Relaxed structures: Cu2HgSnSe4

The amount of Mn in Cu2HgSnSe4 was varied, by putting it in place of one Cu atom in cells of 32 and 16 atoms. In each cell the atoms and the lattice relaxed.

Cu2HgSnSe4 (I-42m), relaxed in PBE:
{"group": "I-42m", "cell": {"a": 5.932, "c": 11.621}, "sites": [["Cu", "4d", 0, 0.5, 0.25], ["Hg", "2a", 0, 0, 0], ["Se", "8i", 0.2435, 0.2435, 0.6427], ["Sn", "2b", 0, 0, 0.5]]}

Mn substituting for Cu in Cu2HgSnSe4 (I-42m), 12.5% Mn, spin-polarized, relaxed in r2SCAN:
{"group": "I-4", "cell": {"a": 8.359, "c": 23.064}, "sites": [["Cu", "2a", 0, 0, 0], ["Cu", "2b", 0, 0, 0.5], ["Cu", "2c", 0, 0.5, 0.25], ["Cu", "4e", 0, 0, 0.2526], ["Cu", "4f", 0, 0.5, 0.0002], ["Hg", "8g", 0.2392, 0.2495, 0.378], ["Mn", "2d", 0, 0.5, 0.75], ["Se", "8g", 0.0038, 0.7592, 0.8072], ["Se", "8g", 0.0064, 0.7489, 0.3036], ["Se", "8g", 0.0069, 0.2503, 0.5532], ["Se", "8g", 0.007, 0.2499, 0.0532], ["Sn", "8g", 0.2465, 0.7499, 0.3761]]}

Mn substituting for Cu in Cu2HgSnSe4 (I-42m), 12.5% Mn, spin-polarized, relaxed in PBE:
{"group": "I-4", "cell": {"a": 8.441, "c": 23.329}, "sites": [["Cu", "2a", 0, 0, 0], ["Cu", "2b", 0, 0, 0.5], ["Cu", "2c", 0, 0.5, 0.25], ["Cu", "4e", 0, 0, 0.2526], ["Cu", "4f", 0, 0.5, 0.0005], ["Hg", "8g", 0.2415, 0.2489, 0.3774], ["Mn", "2d", 0, 0.5, 0.75], ["Se", "8g", 0.0034, 0.7567, 0.8056], ["Se", "8g", 0.0054, 0.7489, 0.3033], ["Se", "8g", 0.0056, 0.2497, 0.0531], ["Se", "8g", 0.0058, 0.2504, 0.5528], ["Sn", "8g", 0.2472, 0.7501, 0.3759]]}

Mn substituting for Cu in Cu2HgSnSe4 (I-42m), 25% Mn, spin-polarized, relaxed in r2SCAN:
16
Lattice="-2.9583 2.9621 -5.8341 2.9583 -2.9621 -5.8341 -5.9373 -5.9449 0" pbc="T T T"
Se -4.399 -4.502 -10.053
Se -1.503 -1.518 -9.99
Cu -2.974 -5.94 -8.691
Mn -5.932 -2.978 -8.731
Se -1.451 -4.477 -7.53
Se 1.441 -1.458 -7.53
Se -4.399 -1.423 -7.441
Se -1.528 1.412 -7.441
Sn -0.01 -5.901 -5.829
Hg -2.849 -2.992 -5.831
Hg 2.839 -2.942 -5.831
Sn -0.001 -0.033 -5.829
Se -4.507 -4.416 -4.219
Se -1.465 -1.455 -4.156
Cu -0.005 -2.967 -2.987
Cu -2.963 -0.005 -2.924

Mn substituting for Cu in Cu2HgSnSe4 (I-42m), 25% Mn, spin-polarized, relaxed in PBE:
16
Lattice="-2.9859 2.9896 -5.891 2.9859 -2.9896 -5.891 -5.9872 -5.9945 0" pbc="T T T"
Se -4.449 -4.525 -10.117
Se -1.508 -1.527 -10.085
Cu -2.997 -5.991 -8.769
Mn -5.983 -3.001 -8.824
Se -1.467 -4.511 -7.602
Se 1.459 -1.476 -7.602
Se -4.452 -1.453 -7.547
Se -1.528 1.445 -7.547
Sn -0.007 -5.964 -5.887
Hg -2.901 -3.017 -5.89
Hg 2.893 -2.969 -5.89
Sn -0.001 -0.023 -5.887
Se -4.532 -4.467 -4.226
Se -1.486 -1.47 -4.194
Cu -0.004 -2.993 -3.024
Cu -2.99 -0.004 -2.946
